Relaxed structures: Zr2Te

Films of Zr2Te with (100) faces were cut to different thicknesses. Each has the bulk's composition, and bare surfaces. The in-plane lattice was held at the bulk's, and all atoms relaxed.

Zr2Te (C2/m), relaxed in r2SCAN:
{"group": "C2/m", "cell": {"a": 15.449, "b": 3.849, "c": 10.184, "beta": 90.0}, "sites": [["Te", "4i", 0.0738, 0.5, 0.8101], ["Te", "4i", 0.146, 0, 0.1452], ["Zr", "4i", 0.0792, 0, 0.5908], ["Zr", "4i", 0.0986, 0.5, 0.3568], ["Zr", "4i", 0.2117, 0, 0.8761], ["Zr", "4i", 0.2338, 0.5, 0.6133]]}

Zr2Te (C2/m), relaxed in PBEsol:
{"group": "C2/m", "cell": {"a": 15.218, "b": 3.73, "c": 10.146, "beta": 90.19}, "sites": [["Te", "4i", 0.0764, 0.5, 0.1939], ["Te", "4i", 0.1382, 0, 0.8649], ["Zr", "4i", 0.084, 0, 0.4161], ["Zr", "4i", 0.0943, 0.5, 0.6546], ["Zr", "4i", 0.2154, 0, 0.1264], ["Zr", "4i", 0.2417, 0.5, 0.3804]]}

Zr2Te (C2/m), relaxed in r2SCAN+D3(BJ):
{"group": "C2/m", "cell": {"a": 15.319, "b": 3.821, "c": 10.111, "beta": 90.24}, "sites": [["Te", "4i", 0.0729, 0.5, 0.1876], ["Te", "4i", 0.1442, 0, 0.856], ["Zr", "4i", 0.0795, 0, 0.4088], ["Zr", "4i", 0.0977, 0.5, 0.6437], ["Zr", "4i", 0.2121, 0, 0.1243], ["Zr", "4i", 0.2347, 0.5, 0.3854]]}

The (100) surface of Zr2Te (C2/m), 7.6 Å film, relaxed in r2SCAN:
12
Lattice="3.8478 0 0 0 10.1822 0 0 0 18.2849" pbc="T T F"
Te 1.924 1.981 6.458
Zr 0 4.209 6.646
Zr 1.924 6.579 7.068
Te 0 8.783 7.395
Zr 0 1.236 8.614
Zr 1.924 3.897 8.934
Zr 0 6.26 9.351
Zr 1.924 8.921 9.671
Te 1.924 1.374 10.89
Zr 0 3.578 11.217
Zr 1.924 5.947 11.639
Te 0 8.176 11.827

The (100) surface of Zr2Te (C2/m), 7.6 Å film, relaxed in PBEsol:
12
Lattice="3.7299 0 0 0 10.1456 0 0 0 18.2849" pbc="T T F"
Te 1.865 1.965 6.474
Zr 0 4.2 6.652
Zr 1.865 6.559 7.076
Te 0 8.769 7.383
Zr 0 1.231 8.624
Zr 1.865 3.857 8.931
Zr 0 6.264 9.354
Zr 1.865 8.889 9.661
Te 1.865 1.352 10.902
Zr 0 3.561 11.209
Zr 1.865 5.921 11.632
Te 0 8.156 11.81

The (100) surface of Zr2Te (C2/m), 7.6 Å film, relaxed in r2SCAN+D3(BJ):
12
Lattice="3.8191 0 0 0 10.1129 0 0 0 18.2849" pbc="T T F"
Te 1.91 1.947 6.451
Zr 0 4.172 6.624
Zr 1.91 6.53 7.058
Te 0 8.727 7.385
Zr 0 1.231 8.619
Zr 1.91 3.866 8.928
Zr 0 6.222 9.357
Zr 1.91 8.856 9.666
Te 1.91 1.361 10.9
Zr 0 3.558 11.226
Zr 1.91 5.916 11.661
Te 0 8.141 11.834

The (100) surface of Zr2Te (C2/m), 15.2 Å film, relaxed in r2SCAN:
24
Lattice="3.8478 0 0 0 10.1822 0 0 0 25.8953" pbc="T T F"
Te 1.924 2.112 6.445
Zr 0 4.342 6.71
Zr 1.924 6.737 6.876
Te 0 8.906 7.221
Zr 0 1.291 8.547
Zr 1.924 3.91 9.012
Zr 0 6.277 9.138
Zr 1.924 8.891 9.48
Te 1.924 1.348 10.761
Zr 0 3.456 11.546
Zr 1.924 5.9 11.63
Te 0 8.153 11.652
Te 0 1.978 14.244
Zr 1.924 4.232 14.265
Zr 0 6.675 14.35
Te 1.924 8.783 15.134
Zr 1.924 1.24 16.416
Zr 0 3.854 16.757
Zr 1.924 6.221 16.883
Zr 0 8.84 17.349
Te 0 1.226 18.674
Zr 1.924 3.394 19.019
Zr 0 5.79 19.186
Te 1.924 8.019 19.451

The (100) surface of Zr2Te (C2/m), 15.2 Å film, relaxed in PBEsol:
24
Lattice="3.7299 0 0 0 10.1456 0 0 0 25.8953" pbc="T T F"
Te 1.865 2.043 6.483
Zr 0 4.274 6.764
Zr 1.865 6.625 6.976
Te 0 8.811 7.326
Zr 0 1.257 8.582
Zr 1.865 3.846 9.024
Zr 0 6.261 9.257
Zr 1.865 8.848 9.593
Te 1.865 1.335 10.82
Zr 0 3.455 11.538
Zr 1.865 5.903 11.673
Te 0 8.165 11.745
Te 0 1.93 14.15
Zr 1.865 4.192 14.222
Zr 0 6.64 14.357
Te 1.865 8.76 15.075
Zr 1.865 1.247 16.303
Zr 0 3.834 16.639
Zr 1.865 6.249 16.871
Zr 0 8.838 17.313
Te 0 1.284 18.569
Zr 1.865 3.47 18.92
Zr 0 5.821 19.132
Te 1.865 8.052 19.413

The (100) surface of Zr2Te (C2/m), 15.2 Å film, relaxed in r2SCAN+D3(BJ):
24
Lattice="3.8191 0 0 0 10.1129 0 0 0 25.8953" pbc="T T F"
Te 1.91 2.073 6.468
Zr 0 4.301 6.724
Zr 1.91 6.68 6.888
Te 0 8.842 7.25
Zr 0 1.283 8.583
Zr 1.91 3.877 9.032
Zr 0 6.24 9.166
Zr 1.91 8.832 9.512
Te 1.91 1.334 10.802
Zr 0 3.438 11.555
Zr 1.91 5.872 11.641
Te 0 8.124 11.68
Te 0 1.939 14.216
Zr 1.91 4.19 14.254
Zr 0 6.625 14.341
Te 1.91 8.729 15.093
Zr 1.91 1.231 16.384
Zr 0 3.823 16.729
Zr 1.91 6.185 16.863
Zr 0 8.78 17.312
Te 0 1.221 18.645
Zr 1.91 3.383 19.008
Zr 0 5.761 19.172
Te 1.91 7.989 19.427

The (100) surface of Zr2Te (C2/m), 22.8 Å film, relaxed in r2SCAN:
36
Lattice="3.8478 0 0 0 10.1822 0 0 0 33.5058" pbc="T T F"
Te 1.924 2.121 6.386
Zr 0 4.35 6.657
Zr 1.924 6.748 6.817
Te 0 8.915 7.165
Zr 0 1.301 8.488
Zr 1.924 3.922 8.954
Zr 0 6.287 9.081
Zr 1.924 8.899 9.423
Te 1.924 1.358 10.701
Zr 0 3.47 11.476
Zr 1.924 5.902 11.583
Te 0 8.152 11.593
Te 0 1.991 14.143
Zr 1.924 4.239 14.227
Zr 0 6.67 14.312
Te 1.924 8.789 15.031
Zr 1.924 1.257 16.263
Zr 0 3.862 16.683
Zr 1.924 6.244 16.823
Zr 0 8.849 17.243
Te 0 1.317 18.475
Zr 1.924 3.436 19.194
Zr 0 5.867 19.279
Te 1.924 8.115 19.363
Te 1.924 1.954 21.913
Zr 0 4.204 21.923
Zr 1.924 6.636 22.03
Te 0 8.748 22.805
Zr 0 1.207 24.083
Zr 1.924 3.819 24.424
Zr 0 6.184 24.552
Zr 1.924 8.805 25.018
Te 1.924 1.191 26.341
Zr 0 3.358 26.689
Zr 1.924 5.756 26.849
Te 0 7.985 27.12

The (100) surface of Zr2Te (C2/m), 22.8 Å film, relaxed in PBEsol:
36
Lattice="3.7299 0 0 0 10.1456 0 0 0 33.5058" pbc="T T F"
Te 1.865 2.045 6.485
Zr 0 4.275 6.76
Zr 1.865 6.627 6.974
Te 0 8.813 7.33
Zr 0 1.26 8.585
Zr 1.865 3.85 9.024
Zr 0 6.264 9.257
Zr 1.865 8.849 9.595
Te 1.865 1.34 10.822
Zr 0 3.462 11.532
Zr 1.865 5.9 11.682
Te 0 8.159 11.743
Te 0 1.944 14.124
Zr 1.865 4.204 14.249
Zr 0 6.636 14.366
Te 1.865 8.76 15.037
Zr 1.865 1.249 16.239
Zr 0 3.822 16.648
Zr 1.865 6.248 16.858
Zr 0 8.821 17.267
Te 0 1.31 18.469
Zr 1.865 3.434 19.14
Zr 0 5.866 19.257
Te 1.865 8.126 19.382
Te 1.865 1.911 21.763
Zr 0 4.17 21.824
Zr 1.865 6.607 21.974
Te 0 8.73 22.684
Zr 0 1.22 23.911
Zr 1.865 3.806 24.249
Zr 0 6.219 24.482
Zr 1.865 8.81 24.921
Te 1.865 1.257 26.176
Zr 0 3.443 26.532
Zr 1.865 5.794 26.746
Te 0 8.025 27.021

The (100) surface of Zr2Te (C2/m), 22.8 Å film, relaxed in r2SCAN+D3(BJ):
36
Lattice="3.8191 0 0 0 10.1129 0 0 0 33.5058" pbc="T T F"
Te 1.91 2.079 6.438
Zr 0 4.307 6.698
Zr 1.91 6.686 6.861
Te 0 8.847 7.227
Zr 0 1.29 8.553
Zr 1.91 3.887 9.001
Zr 0 6.249 9.142
Zr 1.91 8.838 9.488
Te 1.91 1.345 10.77
Zr 0 3.453 11.514
Zr 1.91 5.875 11.624
Te 0 8.122 11.653
Te 0 1.946 14.143
Zr 1.91 4.194 14.238
Zr 0 6.615 14.332
Te 1.91 8.729 15.027
Zr 1.91 1.247 16.264
Zr 0 3.831 16.671
Zr 1.91 6.207 16.834
Zr 0 8.791 17.242
Te 0 1.308 18.479
Zr 1.91 3.422 19.174
Zr 0 5.843 19.268
Te 1.91 8.091 19.363
Te 1.91 1.915 21.852
Zr 0 4.162 21.881
Zr 1.91 6.585 21.992
Te 0 8.693 22.736
Zr 0 1.199 24.018
Zr 1.91 3.789 24.364
Zr 0 6.15 24.504
Zr 1.91 8.747 24.952
Te 1.91 1.19 26.279
Zr 0 3.352 26.645
Zr 1.91 5.73 26.807
Te 0 7.958 27.068
